Relaxed structures: CaO2

The crystal structure of CaO2 was changed from I4/mmm to rutile, anatase or fluorite. The composition was held, and the atoms and the lattice relaxed within each structure's symmetry.

CaO2 (I4/mmm), unstable to distortion according to a learned potential, relaxed in r2SCAN (our DFT code):
{"group": "I4/mmm", "cell": {"a": 3.268, "c": 6.735}, "sites": [["Ca", "2a", 0, 0, 0], ["O", "4e", 0, 0, 0.389]]}

CaO2 (I4/mmm), unstable to distortion according to a learned potential, relaxed in LDA (CP2K):
{"group": "I4/mmm", "cell": {"a": 3.228, "c": 6.578}, "sites": [["Ca", "2a", 0, 0, 0], ["O", "4e", 0, 0, 0.3872]]}

CaO2 (I41/amd), unstable to distortion according to a learned potential, relaxed in r2SCAN (our DFT code):
{"group": "I4_1/amd", "origin": 2, "cell": {"a": 3.691, "c": 14.783}, "sites": [["Ca", "4a", 0, 0.25, 0.875], ["O", "8e", 0, 0.25, 0.0217]]}

CaO2 (I41/amd), unstable to distortion according to a learned potential, relaxed in PBEsol (our DFT code):
{"group": "I4_1/amd", "origin": 2, "cell": {"a": 3.655, "c": 14.74}, "sites": [["Ca", "4a", 0, 0.25, 0.875], ["O", "8e", 0, 0.25, 0.0215]]}

CaO2 (I41/amd), unstable to distortion according to a learned potential, relaxed in LDA (CP2K):
{"group": "I4_1/amd", "origin": 2, "cell": {"a": 3.621, "c": 14.666}, "sites": [["Ca", "4a", 0, 0.25, 0.875], ["O", "8e", 0, 0.25, 0.0214]]}

CaO2 (Fm-3m), unstable to distortion according to a learned potential, relaxed in r2SCAN (our DFT code):
{"group": "Fm-3m", "cell": {"a": 5.474}, "sites": [["Ca", "4a", 0, 0, 0], ["O", "8c", 0.25, 0.25, 0.25]]}

CaO2 (Fm-3m), unstable to distortion according to a learned potential, relaxed in PBEsol (our DFT code):
{"group": "Fm-3m", "cell": {"a": 5.433}, "sites": [["Ca", "4a", 0, 0, 0], ["O", "8c", 0.25, 0.25, 0.25]]}

CaO2 (Fm-3m), unstable to distortion according to a learned potential, relaxed in LDA (CP2K):
{"group": "Fm-3m", "cell": {"a": 5.392}, "sites": [["Ca", "4a", 0, 0, 0], ["O", "8c", 0.25, 0.25, 0.25]]}
